Relaxed structures: Fe3Pt

Films of Fe3Pt with (111) faces were cut to different thicknesses. Each has the bulk's composition, and bare surfaces. The in-plane lattice was held at the bulk's, and all atoms relaxed.

Fe3Pt (Pm-3m), spin-polarized, relaxed in PBE (GPAW):
{"group": "Pm-3m", "cell": {"a": 3.742}, "sites": [["Fe", "3d", 0, 0, 0.5], ["Pt", "1b", 0.5, 0.5, 0.5]]}

The (111) surface of Fe3Pt (Pm-3m), 4.3 Å film, spin-polarized, relaxed in PBE (GPAW):
8
Lattice="5.292 0 0 -2.646 4.583 0 0 0 15.1548" pbc="T T F"
Pt 2.646 1.528 6.52
Fe 0 1.556 6.492
Fe -1.298 3.805 6.492
Fe 1.298 3.805 6.492
Pt 0 0 8.635
Fe -1.298 2.306 8.663
Fe 1.298 2.306 8.663
Fe 0 4.554 8.663

The (111) surface of Fe3Pt (Pm-3m), 6.5 Å film, spin-polarized, relaxed in PBE (GPAW):
12
Lattice="5.292 0 0 -2.646 4.583 0 0 0 17.3096" pbc="T T F"
Fe 0 1.545 6.491
Pt 2.646 1.528 6.479
Fe -1.308 3.81 6.491
Fe 1.308 3.81 6.491
Pt 0 0 8.655
Fe 2.646 0 8.655
Fe -1.323 2.292 8.655
Fe 1.323 2.292 8.655
Fe 1.338 0.773 10.819
Fe 3.954 0.773 10.819
Fe 2.646 3.038 10.819
Pt 0 3.055 10.831

The (111) surface of Fe3Pt (Pm-3m), 8.6 Å film, spin-polarized, relaxed in PBE (GPAW):
16
Lattice="5.292 0 0 -2.646 4.583 0 0 0 19.4644" pbc="T T F"
Pt 2.646 1.528 6.489
Fe 0 1.555 6.491
Fe -1.299 3.805 6.491
Fe 1.299 3.805 6.491
Pt 0 0 8.624
Fe -1.314 2.297 8.66
Fe 1.314 2.297 8.66
Fe 0 4.572 8.66
Fe 1.314 0.758 10.805
Fe 3.978 0.758 10.805
Pt 0 3.055 10.841
Fe 2.646 3.066 10.805
Fe 0 1.5 12.974
Pt 2.646 1.528 12.976
Fe -1.347 3.833 12.974
Fe 1.347 3.833 12.974
